Relaxed structures: Ti2GaN

In Ti2GaN, one Ti atom in 16 was replaced by In, Sb or Ta. All runs used one cell of 32 atoms, in which the atoms and the lattice relaxed.

In substituting for Ti in Ti2GaN (P63/mmc), 1 in 16, relaxed in r2SCAN:
{"group": "P3m1", "cell": {"a": 6.027, "c": 13.366}, "sites": [["Ga", "1a", 0, 0, 0.2487], ["Ga", "1c", "2/3", "1/3", 0.7483], ["Ga", "3d", 0.0036, 0.5018, 0.2484], ["Ga", "3d", 0.1842, 0.3684, 0.7568], ["In", "1a", 0, 0, 0.6199], ["N", "1b", "1/3", "2/3", 0.0022], ["N", "1b", "1/3", "2/3", 0.497], ["N", "3d", 0.3333, 0.1666, 0.0009], ["N", "3d", 0.3402, 0.1701, 0.4922], ["Ti", "1a", 0, 0, 0.9138], ["Ti", "1c", "2/3", "1/3", 0.088], ["Ti", "1c", "2/3", "1/3", 0.4069], ["Ti", "3d", 0.1663, 0.3326, 0.4114], ["Ti", "3d", 0.1664, 0.3328, 0.0866], ["Ti", "3d", 0.5013, 0.0027, 0.9155], ["Ti", "3d", 0.5016, 0.0031, 0.58]]}

In substituting for Ti in Ti2GaN (P63/mmc), 1 in 16, relaxed in PBEsol:
{"group": "P3m1", "cell": {"a": 5.986, "c": 13.306}, "sites": [["Ga", "1a", 0, 0, 0.2487], ["Ga", "1c", "2/3", "1/3", 0.7484], ["Ga", "3d", 0.003, 0.5015, 0.2483], ["Ga", "3d", 0.1832, 0.3664, 0.7572], ["In", "1a", 0, 0, 0.6189], ["N", "1b", "1/3", "2/3", 0.002], ["N", "1b", "1/3", "2/3", 0.4968], ["N", "3d", 0.3333, 0.1666, 0.0011], ["N", "3d", 0.3397, 0.1699, 0.4921], ["Ti", "1a", 0, 0, 0.9146], ["Ti", "1c", "2/3", "1/3", 0.0874], ["Ti", "1c", "2/3", "1/3", 0.4074], ["Ti", "3d", 0.1664, 0.3329, 0.4115], ["Ti", "3d", 0.1664, 0.3329, 0.0863], ["Ti", "3d", 0.5012, 0.0024, 0.916], ["Ti", "3d", 0.5015, 0.003, 0.5794]]}

In substituting for Ti in Ti2GaN (P63/mmc), 1 in 16, relaxed in r2SCAN+D3(BJ):
{"group": "P3m1", "cell": {"a": 5.993, "c": 13.298}, "sites": [["Ga", "1a", 0, 0, 0.2487], ["Ga", "1c", "2/3", "1/3", 0.7483], ["Ga", "3d", 0.0033, 0.5017, 0.2484], ["Ga", "3d", 0.1838, 0.3677, 0.7567], ["In", "1a", 0, 0, 0.6194], ["N", "1b", "1/3", "2/3", 0.0021], ["N", "1b", "1/3", "2/3", 0.4969], ["N", "3d", 0.3332, 0.1666, 0.0009], ["N", "3d", 0.3396, 0.1698, 0.4924], ["Ti", "1a", 0, 0, 0.9133], ["Ti", "1c", "2/3", "1/3", 0.0882], ["Ti", "1c", "2/3", "1/3", 0.4069], ["Ti", "3d", 0.1663, 0.3327, 0.4108], ["Ti", "3d", 0.1664, 0.3327, 0.0871], ["Ti", "3d", 0.5013, 0.0026, 0.9151], ["Ti", "3d", 0.5014, 0.0029, 0.5807]]}

In substituting for Ti in Ti2GaN (P63/mmc), 1 in 16, relaxed in HSE06:
{"group": "P3m1", "cell": {"a": 5.999, "c": 13.366}, "sites": [["Ga", "1a", 0, 0, 0.2492], ["Ga", "1c", "2/3", "1/3", 0.7477], ["Ga", "3d", 0.0033, 0.5016, 0.2486], ["Ga", "3d", 0.1822, 0.3643, 0.7571], ["In", "1a", 0, 0, 0.6185], ["N", "1b", "1/3", "2/3", 0.0022], ["N", "1b", "1/3", "2/3", 0.4972], ["N", "3d", 0.3333, 0.1666, 0.0011], ["N", "3d", 0.3408, 0.1704, 0.4921], ["Ti", "1a", 0, 0, 0.9141], ["Ti", "1c", "2/3", "1/3", 0.0876], ["Ti", "1c", "2/3", "1/3", 0.4075], ["Ti", "3d", 0.1664, 0.3328, 0.0862], ["Ti", "3d", 0.1666, 0.3331, 0.4126], ["Ti", "3d", 0.5014, 0.0027, 0.9159], ["Ti", "3d", 0.5014, 0.0028, 0.5784]]}

Sb substituting for Ti in Ti2GaN (P63/mmc), 1 in 16, relaxed in r2SCAN:
{"group": "P3m1", "cell": {"a": 6.021, "c": 13.602}, "sites": [["Ga", "1a", 0, 0, 0.2474], ["Ga", "1c", "2/3", "1/3", 0.7491], ["Ga", "3d", 0.0081, 0.5041, 0.2464], ["Ga", "3d", 0.1902, 0.3804, 0.7652], ["N", "1b", "1/3", "2/3", 0.0035], ["N", "1b", "1/3", "2/3", 0.4949], ["N", "3d", 0.3312, 0.1656, 0.0038], ["N", "3d", 0.3476, 0.1738, 0.4824], ["Sb", "1a", 0, 0, 0.6415], ["Ti", "1a", 0, 0, 0.9123], ["Ti", "1c", "2/3", "1/3", 0.0897], ["Ti", "1c", "2/3", "1/3", 0.3994], ["Ti", "3d", 0.1656, 0.3313, 0.4088], ["Ti", "3d", 0.1662, 0.3323, 0.087], ["Ti", "3d", 0.5022, 0.0044, 0.92], ["Ti", "3d", 0.5048, 0.0095, 0.5738]]}

Sb substituting for Ti in Ti2GaN (P63/mmc), 1 in 16, relaxed in PBEsol:
{"group": "P3m1", "cell": {"a": 5.977, "c": 13.521}, "sites": [["Ga", "1a", 0, 0, 0.2476], ["Ga", "1c", "2/3", "1/3", 0.7488], ["Ga", "3d", 0.0057, 0.5028, 0.2466], ["Ga", "3d", 0.1879, 0.3759, 0.7646], ["N", "1b", "1/3", "2/3", 0.0033], ["N", "1b", "1/3", "2/3", 0.4947], ["N", "3d", 0.3312, 0.1656, 0.0035], ["N", "3d", 0.3441, 0.172, 0.4843], ["Sb", "1a", 0, 0, 0.6352], ["Ti", "1a", 0, 0, 0.9136], ["Ti", "1c", "2/3", "1/3", 0.0886], ["Ti", "1c", "2/3", "1/3", 0.4018], ["Ti", "3d", 0.1661, 0.3323, 0.409], ["Ti", "3d", 0.1663, 0.3325, 0.0867], ["Ti", "3d", 0.5019, 0.0038, 0.9201], ["Ti", "3d", 0.5035, 0.0071, 0.574]]}

Sb substituting for Ti in Ti2GaN (P63/mmc), 1 in 16, relaxed in r2SCAN+D3(BJ):
{"group": "P3m1", "cell": {"a": 5.986, "c": 13.516}, "sites": [["Ga", "1a", 0, 0, 0.2475], ["Ga", "1c", "2/3", "1/3", 0.7489], ["Ga", "3d", 0.0076, 0.5038, 0.2465], ["Ga", "3d", 0.1899, 0.3799, 0.7645], ["N", "1b", "1/3", "2/3", 0.0033], ["N", "1b", "1/3", "2/3", 0.4951], ["N", "3d", 0.3311, 0.1655, 0.0035], ["N", "3d", 0.3464, 0.1732, 0.4831], ["Sb", "1a", 0, 0, 0.6403], ["Ti", "1a", 0, 0, 0.9113], ["Ti", "1c", "2/3", "1/3", 0.09], ["Ti", "1c", "2/3", "1/3", 0.3998], ["Ti", "3d", 0.1658, 0.3317, 0.4085], ["Ti", "3d", 0.1662, 0.3323, 0.0873], ["Ti", "3d", 0.5022, 0.0045, 0.9193], ["Ti", "3d", 0.5044, 0.0088, 0.5752]]}

Sb substituting for Ti in Ti2GaN (P63/mmc), 1 in 16, relaxed in HSE06:
{"group": "P3m1", "cell": {"a": 5.983, "c": 13.643}, "sites": [["Ga", "1a", 0, 0, 0.2477], ["Ga", "1c", "2/3", "1/3", 0.7485], ["Ga", "3d", 0.0067, 0.5034, 0.2463], ["Ga", "3d", 0.1882, 0.3764, 0.7658], ["N", "1b", "1/3", "2/3", 0.0037], ["N", "1b", "1/3", "2/3", 0.4944], ["N", "3d", 0.3313, 0.1656, 0.0044], ["N", "3d", 0.3484, 0.1742, 0.4819], ["Sb", "1a", 0, 0, 0.6387], ["Ti", "1a", 0, 0, 0.9147], ["Ti", "1c", "2/3", "1/3", 0.0892], ["Ti", "1c", "2/3", "1/3", 0.3995], ["Ti", "3d", 0.1658, 0.3315, 0.4095], ["Ti", "3d", 0.1662, 0.3325, 0.0867], ["Ti", "3d", 0.5023, 0.0045, 0.9207], ["Ti", "3d", 0.5044, 0.0087, 0.5726]]}

Ta substituting for Ti in Ti2GaN (P63/mmc), 1 in 16, relaxed in r2SCAN:
{"group": "P3m1", "cell": {"a": 5.998, "c": 13.298}, "sites": [["Ga", "1a", 0, 0, 0.2496], ["Ga", "1c", "2/3", "1/3", 0.7507], ["Ga", "3d", 0, 0.5, 0.2495], ["Ga", "3d", 0.1695, 0.3389, 0.7515], ["N", "1b", "1/3", "2/3", 0.0004], ["N", "1b", "1/3", "2/3", 0.4994], ["N", "3d", 0.3331, 0.1665, 0.0004], ["N", "3d", 0.3358, 0.1679, 0.4977], ["Ta", "1a", 0, 0, 0.5903], ["Ti", "1a", 0, 0, 0.9132], ["Ti", "1c", "2/3", "1/3", 0.0868], ["Ti", "1c", "2/3", "1/3", 0.4126], ["Ti", "3d", 0.0008, 0.5004, 0.5871], ["Ti", "3d", 0.1666, 0.3331, 0.0868], ["Ti", "3d", 0.1672, 0.3344, 0.412], ["Ti", "3d", 0.5001, 0.0002, 0.9139]]}

Ta substituting for Ti in Ti2GaN (P63/mmc), 1 in 16, relaxed in PBEsol:
{"group": "P3m1", "cell": {"a": 5.963, "c": 13.224}, "sites": [["Ga", "1a", 0, 0, 0.2496], ["Ga", "1c", "2/3", "1/3", 0.7506], ["Ga", "3d", 0.0003, 0.5001, 0.2495], ["Ga", "3d", 0.1694, 0.3388, 0.7516], ["N", "1b", "1/3", "2/3", 0.0004], ["N", "1b", "1/3", "2/3", 0.4994], ["N", "3d", 0.3331, 0.1665, 0.0004], ["N", "3d", 0.3362, 0.1681, 0.4978], ["Ta", "1a", 0, 0, 0.5897], ["Ti", "1a", 0, 0, 0.9137], ["Ti", "1c", "2/3", "1/3", 0.0864], ["Ti", "1c", "2/3", "1/3", 0.413], ["Ti", "3d", 0.0007, 0.5004, 0.5865], ["Ti", "3d", 0.1666, 0.3331, 0.0864], ["Ti", "3d", 0.1672, 0.3344, 0.4126], ["Ti", "3d", 0.5001, 0.0002, 0.9143]]}

Ta substituting for Ti in Ti2GaN (P63/mmc), 1 in 16, relaxed in r2SCAN+D3(BJ):
{"group": "P3m1", "cell": {"a": 5.967, "c": 13.229}, "sites": [["Ga", "1a", 0, 0, 0.2496], ["Ga", "1c", "2/3", "1/3", 0.7507], ["Ga", "3d", 0, 0.5, 0.2495], ["Ga", "3d", 0.1697, 0.3394, 0.7516], ["N", "1b", "1/3", "2/3", 0.0004], ["N", "1b", "1/3", "2/3", 0.4994], ["N", "3d", 0.333, 0.1665, 0.0004], ["N", "3d", 0.3359, 0.168, 0.4976], ["Ta", "1a", 0, 0, 0.5907], ["Ti", "1a", 0, 0, 0.9127], ["Ti", "1c", "2/3", "1/3", 0.0873], ["Ti", "1c", "2/3", "1/3", 0.4121], ["Ti", "3d", 0.0007, 0.5003, 0.5875], ["Ti", "3d", 0.1666, 0.3331, 0.0873], ["Ti", "3d", 0.1672, 0.3344, 0.4116], ["Ti", "3d", 0.5001, 0.0003, 0.9135]]}

Ta substituting for Ti in Ti2GaN (P63/mmc), 1 in 16, relaxed in HSE06:
{"group": "P3m1", "cell": {"a": 5.962, "c": 13.329}, "sites": [["Ga", "1a", 0, 0, 0.2498], ["Ga", "1c", "2/3", "1/3", 0.7505], ["Ga", "3d", 0.0001, 0.5, 0.2496], ["Ga", "3d", 0.1694, 0.3388, 0.7516], ["N", "1b", "1/3", "2/3", 0.0005], ["N", "1b", "1/3", "2/3", 0.4995], ["N", "3d", 0.3331, 0.1666, 0.0005], ["N", "3d", 0.3365, 0.1682, 0.4973], ["Ta", "1a", 0, 0, 0.5896], ["Ti", "1a", 0, 0, 0.9141], ["Ti", "1c", "2/3", "1/3", 0.0864], ["Ti", "1c", "2/3", "1/3", 0.4133], ["Ti", "3d", 0.0006, 0.5003, 0.5861], ["Ti", "3d", 0.1666, 0.3331, 0.0864], ["Ti", "3d", 0.1672, 0.3344, 0.4128], ["Ti", "3d", 0.5001, 0.0002, 0.9145]]}
